Computed properties of FeCo2Sn3 (Pmma)

The starting structure is that of CoSn (P6/mmm), with 1/3 of the Co replaced by Fe in one ordered arrangement.

Method
Structure relaxed by PBE in the program VASP. Also run on that structure: r2SCAN (VASP). Relaxed separately: the machine-learned potential PET-OMat-S.

Computing times, on virtual CPUs of a shared server
Method | k-points | One run
PBE (VASP) | 6×7×4 | 4.8 min on 16 CPUs
r2SCAN (VASP) | 6×7×4 | 36 min on 12 CPUs
PET-OMat-S | n/a | under 1 s on 1 CPU
One run is the wall time to compute the 12-atom cell from scratch, at fixed geometry with those k-points, plus any analysis of its bands, orbitals and charges, which differs between methods.

The density of states is a broadened average over interpolated bands, and can be 20% or more from the value at the Fermi level itself. The spins were started parallel, and another order may lie lower.

Structure
data_FeCo2Sn3
_symmetry_space_group_name_H-M 'Pmma'
_symmetry_Int_Tables_number 51
_cell_length_a 5.234
_cell_length_b 4.302
_cell_length_c 9.263
_cell_angle_alpha 90
_cell_angle_beta 90
_cell_angle_gamma 90
loop_
_atom_site_label
_atom_site_fract_x
_atom_site_fract_y
_atom_site_fract_z
Fe1 0 0 0.5
Co1 0.75 0 0.2499
Co2 0 0 0
Sn1 0.75 0.5 0.0836
Sn2 0.25 0 0.2449
Sn3 0.25 0.5 0.5874

Properties
Property | Method and value
Formation energy (eV/atom) | PBE gives −0.053, PET-OMat-S gives −0.054
Bulk modulus (GPa) | PET-OMat-S gives 100
Density of states within 0.4 eV of E_F (states/eV per atom) | PBE gives 0.90, r2SCAN gives 0.80

Stability
At 0 K, PET-OMat-S finds no imaginary vibration in a supercell of 48 atoms.